Relaxed structures: W3MoSe5Te3

In W3MoSe5Te3, every Mo atom was replaced by Ti, Nb or Re. Each began in the structure of W3MoSe5Te3, and the atoms and the lattice relaxed within its symmetry.

W3MoSe5Te3 (P3m1), relaxed in LDA (SIESTA):
{"group": "P3m1", "cell": {"a": 3.357, "c": 26.222}, "sites": [["Mo", "1a", 0, 0, 0.3818], ["Se", "1a", 0, 0, 0.0636], ["Se", "1a", 0, 0, 0.1903], ["Se", "1a", 0, 0, 0.5574], ["Se", "1a", 0, 0, 0.684], ["Se", "1c", "2/3", "1/3", 0.4441], ["Te", "1c", "2/3", "1/3", 0.3098], ["Te", "1c", "2/3", "1/3", 0.8019], ["Te", "1c", "2/3", "1/3", 0.9456], ["W", "1a", 0, 0, 0.8738], ["W", "1c", "2/3", "1/3", 0.127], ["W", "1c", "2/3", "1/3", 0.6207]]}

W3TiSe5Te3 (P3m1), relaxed in LDA (SIESTA):
{"group": "P3m1", "cell": {"a": 3.378, "c": 26.233}, "sites": [["Se", "1a", 0, 0, 0.0627], ["Se", "1a", 0, 0, 0.1888], ["Se", "1a", 0, 0, 0.558], ["Se", "1a", 0, 0, 0.6841], ["Se", "1c", "2/3", "1/3", 0.4447], ["Te", "1c", "2/3", "1/3", 0.3099], ["Te", "1c", "2/3", "1/3", 0.8017], ["Te", "1c", "2/3", "1/3", 0.9447], ["Ti", "1a", 0, 0, 0.3854], ["W", "1a", 0, 0, 0.8732], ["W", "1c", "2/3", "1/3", 0.1257], ["W", "1c", "2/3", "1/3", 0.6211]]}

W3NbSe5Te3 (P3m1), relaxed in LDA (SIESTA):
{"group": "P3m1", "cell": {"a": 3.384, "c": 26.223}, "sites": [["Nb", "1a", 0, 0, 0.3835], ["Se", "1a", 0, 0, 0.0626], ["Se", "1a", 0, 0, 0.1886], ["Se", "1a", 0, 0, 0.5585], ["Se", "1a", 0, 0, 0.6844], ["Se", "1c", "2/3", "1/3", 0.4469], ["Te", "1c", "2/3", "1/3", 0.3081], ["Te", "1c", "2/3", "1/3", 0.802], ["Te", "1c", "2/3", "1/3", 0.9449], ["W", "1a", 0, 0, 0.8734], ["W", "1c", "2/3", "1/3", 0.1256], ["W", "1c", "2/3", "1/3", 0.6214]]}
